Relaxed structures: CdS

Biaxial strain was applied to CdS in the (0001) plane. Positive strain is tensile. The atoms and the rest of the lattice relaxed, so that the only stress is the imposed one.

CdS (P63mc), -1.5% biaxial strain in the (0001) plane, relaxed in PBE (Quantum ESPRESSO):
{"group": "P6_3mc", "cell": {"a": 4.14, "c": 6.928}, "sites": [["Cd", "2b", "1/3", "2/3", 0.4977], ["S", "2b", "1/3", "2/3", 0.1273]]}
